Relaxed structures: Mn5Si3

In Mn5Si3, one Mn atom in 20 (15-fold site) was replaced by Fe, Co or Cu. All runs used one cell of 32 atoms, in which the atoms and the lattice relaxed.

Mn5Si3 (P63/mcm), relaxed in PBEsol:
{"group": "P6_3/mcm", "cell": {"a": 6.662, "c": 4.526}, "sites": [["Mn", "4d", "1/3", "2/3", 0], ["Mn", "6g", 0, 0.2368, 0.25], ["Si", "6g", 0, 0.3936, 0.75]]}

Mn5Si3 (P63/mcm), relaxed in HSEsol:
{"group": "P6_3/mcm", "cell": {"a": 6.582, "c": 4.506}, "sites": [["Mn", "4d", "1/3", "2/3", 0], ["Mn", "6g", 0, 0.2403, 0.25], ["Si", "6g", 0, 0.3923, 0.75]]}

Mn5Si3 (P63/mcm), relaxed in HSE06:
{"group": "P6_3/mcm", "cell": {"a": 6.63, "c": 4.541}, "sites": [["Mn", "4d", "1/3", "2/3", 0], ["Mn", "6g", 0, 0.2411, 0.25], ["Si", "6g", 0, 0.3922, 0.75]]}

Fe substituting for Mn (15-fold site) in Mn5Si3 (P63/mcm), 1 in 20, relaxed in PBEsol:
{"group": "Amm2", "cell": {"a": 9.049, "b": 11.527, "c": 6.661}, "sites": [["Fe", "2a", 0, 0, 0.2404], ["Mn", "2b", 0.5, 0, 0.2366], ["Mn", "4c", 0.2501, 0, 0.7623], ["Mn", "4d", 0, 0.1174, 0.8819], ["Mn", "4e", 0.5, 0.1183, 0.8817], ["Mn", "8f", 0.1249, 0.1669, 0.5003], ["Mn", "8f", 0.2502, 0.1183, 0.1181], ["Mn", "8f", 0.375, 0.1668, 0.4997], ["Si", "2a", 0, 0, 0.6061], ["Si", "2b", 0.5, 0, 0.6061], ["Si", "4c", 0.25, 0, 0.3933], ["Si", "4d", 0, 0.1963, 0.1972], ["Si", "4e", 0.5, 0.1968, 0.1968], ["Si", "8f", 0.2499, 0.1968, 0.803]]}

Fe substituting for Mn (15-fold site) in Mn5Si3 (P63/mcm), 1 in 20, relaxed in HSE06:
{"group": "Amm2", "cell": {"a": 9.063, "b": 11.479, "c": 6.64}, "sites": [["Fe", "2b", 0.5, 0, 0.2447], ["Mn", "2a", 0, 0, 0.241], ["Mn", "4c", 0.2499, 0, 0.7575], ["Mn", "4d", 0, 0.1207, 0.8793], ["Mn", "4e", 0.5, 0.1201, 0.8819], ["Mn", "8f", 0.1254, 0.1668, 0.4996], ["Mn", "8f", 0.2512, 0.12, 0.12], ["Mn", "8f", 0.3752, 0.1668, 0.4998], ["Si", "2a", 0, 0, 0.6074], ["Si", "2b", 0.5, 0, 0.6092], ["Si", "4c", 0.2495, 0, 0.392], ["Si", "4d", 0, 0.1961, 0.1958], ["Si", "4e", 0.5, 0.1958, 0.1967], ["Si", "8f", 0.2494, 0.1959, 0.8034]]}

Co substituting for Mn (15-fold site) in Mn5Si3 (P63/mcm), 1 in 20, spin-polarized, relaxed in PBEsol (doubtful):
{"group": "Amm2", "cell": {"a": 9.119, "b": 11.535, "c": 6.678}, "sites": [["Co", "2a", 0, 0, 0.2473], ["Mn", "2b", 0.5, 0, 0.2354], ["Mn", "4c", 0.25, 0, 0.7637], ["Mn", "4d", 0, 0.1173, 0.8811], ["Mn", "4e", 0.5, 0.1197, 0.8809], ["Mn", "8f", 0.1247, 0.1675, 0.5011], ["Mn", "8f", 0.2514, 0.1184, 0.1173], ["Mn", "8f", 0.3748, 0.1666, 0.4991], ["Si", "2a", 0, 0, 0.6051], ["Si", "2b", 0.5, 0, 0.6067], ["Si", "4c", 0.2494, 0, 0.3938], ["Si", "4d", 0, 0.1954, 0.1977], ["Si", "4e", 0.5, 0.1972, 0.1964], ["Si", "8f", 0.2499, 0.1973, 0.8021]]}

Co substituting for Mn (15-fold site) in Mn5Si3 (P63/mcm), 1 in 20, spin-polarized, relaxed in HSEsol (doubtful):
{"group": "Amm2", "cell": {"a": 9.705, "b": 12.009, "c": 7.094}, "sites": [["Co", "2b", 0.5, 0, 0.267], ["Mn", "2a", 0, 0, 0.2463], ["Mn", "4c", 0.2501, 0, 0.7498], ["Mn", "4d", 0, 0.1197, 0.881], ["Mn", "4e", 0.5, 0.1208, 0.8817], ["Mn", "8f", 0.1252, 0.1679, 0.499], ["Mn", "8f", 0.2531, 0.118, 0.1155], ["Mn", "8f", 0.3753, 0.1686, 0.5004], ["Si", "2a", 0, 0, 0.6014], ["Si", "2b", 0.5, 0, 0.607], ["Si", "4c", 0.2499, 0, 0.3985], ["Si", "4d", 0, 0.1998, 0.1995], ["Si", "4e", 0.5, 0.1971, 0.202], ["Si", "8f", 0.2496, 0.2001, 0.7984]]}

Co substituting for Mn (15-fold site) in Mn5Si3 (P63/mcm), 1 in 20, spin-polarized, relaxed in HSE06 (doubtful):
{"group": "Amm2", "cell": {"a": 9.926, "b": 12.225, "c": 7.186}, "sites": [["Co", "2a", 0, 0, 0.2678], ["Mn", "2b", 0.5, 0, 0.2438], ["Mn", "4c", 0.2501, 0, 0.7508], ["Mn", "4d", 0, 0.1204, 0.8813], ["Mn", "4e", 0.5, 0.1211, 0.8787], ["Mn", "8f", 0.1233, 0.1684, 0.5007], ["Mn", "8f", 0.2466, 0.1184, 0.1167], ["Mn", "8f", 0.3734, 0.1669, 0.4984], ["Si", "2a", 0, 0, 0.6095], ["Si", "2b", 0.5, 0, 0.603], ["Si", "4c", 0.2467, 0, 0.3974], ["Si", "4d", 0, 0.1963, 0.2007], ["Si", "4e", 0.5, 0.199, 0.1981], ["Si", "8f", 0.2483, 0.1991, 0.7997]]}

Cu substituting for Mn (15-fold site) in Mn5Si3 (P63/mcm), 1 in 20, spin-polarized, relaxed in PBEsol (doubtful):
{"group": "Amm2", "cell": {"a": 9.14, "b": 11.622, "c": 6.69}, "sites": [["Cu", "2b", 0.5, 0, 0.2184], ["Mn", "2a", 0, 0, 0.2332], ["Mn", "4c", 0.25, 0, 0.7677], ["Mn", "4d", 0, 0.1194, 0.8829], ["Mn", "4e", 0.5, 0.1207, 0.8785], ["Mn", "8f", 0.1249, 0.1662, 0.5007], ["Mn", "8f", 0.2484, 0.12, 0.1194], ["Mn", "8f", 0.3756, 0.1662, 0.5005], ["Si", "2a", 0, 0, 0.6078], ["Si", "2b", 0.5, 0, 0.6056], ["Si", "4c", 0.2469, 0, 0.3949], ["Si", "4d", 0, 0.1978, 0.1981], ["Si", "4e", 0.5, 0.1982, 0.1977], ["Si", "8f", 0.2497, 0.1977, 0.8031]]}

Cu substituting for Mn (15-fold site) in Mn5Si3 (P63/mcm), 1 in 20, spin-polarized, relaxed in HSEsol (doubtful):
{"group": "Amm2", "cell": {"a": 9.733, "b": 12.064, "c": 7.055}, "sites": [["Cu", "2b", 0.5, 0, 0.24], ["Mn", "2a", 0, 0, 0.2437], ["Mn", "4c", 0.2504, 0, 0.7533], ["Mn", "4d", 0, 0.1199, 0.8799], ["Mn", "4e", 0.5, 0.1185, 0.8829], ["Mn", "8f", 0.1248, 0.1683, 0.5006], ["Mn", "8f", 0.2491, 0.1193, 0.1182], ["Mn", "8f", 0.3751, 0.1671, 0.5], ["Si", "2a", 0, 0, 0.6], ["Si", "2b", 0.5, 0, 0.6014], ["Si", "4c", 0.2438, 0, 0.4003], ["Si", "4d", 0, 0.1996, 0.2004], ["Si", "4e", 0.5, 0.2001, 0.2025], ["Si", "8f", 0.2505, 0.1996, 0.8003]]}

Cu substituting for Mn (15-fold site) in Mn5Si3 (P63/mcm), 1 in 20, spin-polarized, relaxed in HSE06 (doubtful):
{"group": "Amm2", "cell": {"a": 9.965, "b": 12.283, "c": 7.152}, "sites": [["Cu", "2a", 0, 0, 0.2387], ["Mn", "2b", 0.5, 0, 0.2443], ["Mn", "4c", 0.2477, 0, 0.7546], ["Mn", "4d", 0, 0.1189, 0.8831], ["Mn", "4e", 0.5, 0.1209, 0.8775], ["Mn", "8f", 0.1236, 0.1652, 0.4992], ["Mn", "8f", 0.2502, 0.1202, 0.1194], ["Mn", "8f", 0.3736, 0.1696, 0.501], ["Si", "2a", 0, 0, 0.6047], ["Si", "2b", 0.5, 0, 0.6], ["Si", "4c", 0.2568, 0, 0.3994], ["Si", "4d", 0, 0.1997, 0.2012], ["Si", "4e", 0.5, 0.1978, 0.1985], ["Si", "8f", 0.2452, 0.1988, 0.8013]]}
